Magnetic moments of K2NiAs2O7 (P21212)

The starting structure is that of K2CuP2O7 (P21212), with Cu replaced by Ni, and P replaced by As.

Method
VASP relaxed the atoms and the lattice in PBE+U, with PBE PAW potentials (O, K_sv, Ni_pv, As), a 520 eV cutoff, Gaussian smearing of 0.05 eV, U = 6.2 eV on Ni d and 3×3×4 k-points along the computed cell's own vectors. r2SCAN was run once at that geometry, with no U, from the same starting spins. The spins are collinear and spin–orbit coupling is left out, so no moment has an orbital part. An atom's moment is the part within a sphere round it, so the atoms' moments needn't add up to the cell's. In a test, such moments on V to Ni lay typically 0.2 to 0.4 μB from measured ordered moments. In a test, a search of spin orders like the one below ended with antiparallel spins for three in four known antiferromagnets, and with parallel ones for seven in eight ferromagnets.

Computing times, on virtual CPUs of a shared server
Method | k-points | Work | Runs | Total CPU time
PBE+U (VASP) | 3×3×4 | 1 cell of 24 atoms, relaxed | 4 | 2.1 h
r2SCAN (VASP) | 3×3×4 | 1 cell of 24 atoms, fixed geometry | 1 | 76 min
A total includes any relaxation, mostly from another method's geometry, and further runs for band edges, spin states, other properties or references, whose cells and meshes can differ.

The PBE+U formation energy is against the pure elements, each relaxed by the same method but with no U on Ni. It includes the fitted corrections of Wang et al. (2021) that the Materials Project uses: −0.687 eV for each O and −2.541 eV for each Ni. In a test on known compounds, such values lay typically 0.05 eV per atom from measured enthalpies, and over 0.18 in one case of ten. It doesn't show whether the crystal is stable against other compounds.

Results
Net spin moment of the 24-atom cell: PBE+U gives 4.00 μB, r2SCAN gives 4.01 μB
Formation energy: PBE+U gives −1.853 eV/atom
Volume: PBE+U gives 17.05 Å³ per atom

In PBE+U the state given has parallel spins, and a gap at the computed k-points. Its spins started with sizes of 3 μB on Ni. The crystal was first relaxed from a start with parallel spins, and one other pattern of signs was then tried at that geometry. The first state is the one given. The other had antiparallel spins that cancel, and lay within 1 meV per atom of Ni of it, above or below. So small a difference leaves the true order open. The relaxation kept the symmetry of the atoms and their starting spins. Any distortions of under 0.02 Å were then averaged out.

Structure
The crystal is orthorhombic, P21212 (No. 18), with a = 8.247 Å, b = 8.509 Å, c = 5.830 Å. These and the sites are of the conventional cell, and the computed one has 24 atoms.

Element | Site | Position | Spin moment in PBE+U (μB) | Spin moment in r2SCAN (μB)
O | 2b | 1/2, 0, 0.3417 | 0.00 | 0.00
O | 4c | 0.1793, 0.0765, 0.3286 | 0.03 | 0.05
O | 4c | 0.4147, 0.3068, 0.3319 | 0.03 | 0.05
O | 4c | 0.1472, 0.6304, 0.2482 | 0.00 | 0.00
K | 4c | 0.1596, 0.3316, 0.0106 | 0.00 | 0.00
Ni | 2a | 0, 0, 0.5271 | 1.80 | 1.69
As | 4c | 0.3541, 0.1360, 0.4641 | 0.00 | 0.00